Relaxed structures: Zr3Mn8Si

In Zr3Mn8Si, the spins of the Mn atoms were started parallel, alternating in sign from one plane of Mn to the next, or absent. Indices refer to the conventional cell of the ordered crystal (P3m1). The atoms, the lattice and the sizes of the moments relaxed in each state.

Zr3Mn8Si (P3m1), spins ferromagnetic, relaxed in PBEsol (VASP):
{"group": "P3m1", "cell": {"a": 4.777, "c": 7.93}, "sites": [["Mn", "1a", 0, 0, 0.4983], ["Mn", "1a", 0, 0, 0.9896], ["Mn", "3d", 0.1741, 0.3483, 0.7444], ["Mn", "3d", 0.3416, 0.1708, 0.2566], ["Si", "1b", "1/3", "2/3", 0.4386], ["Zr", "1b", "1/3", "2/3", 0.0783], ["Zr", "1c", "2/3", "1/3", 0.5564], ["Zr", "1c", "2/3", "1/3", 0.9358]]}

Zr3Mn8Si (P3m1), no spin, relaxed in PBEsol (VASP):
{"group": "P3m1", "cell": {"a": 4.776, "c": 7.926}, "sites": [["Mn", "1a", 0, 0, 0.4984], ["Mn", "1a", 0, 0, 0.9892], ["Mn", "3d", 0.1741, 0.3481, 0.7445], ["Mn", "3d", 0.3415, 0.1707, 0.2566], ["Si", "1b", "1/3", "2/3", 0.4388], ["Zr", "1b", "1/3", "2/3", 0.0782], ["Zr", "1c", "2/3", "1/3", 0.5563], ["Zr", "1c", "2/3", "1/3", 0.936]]}
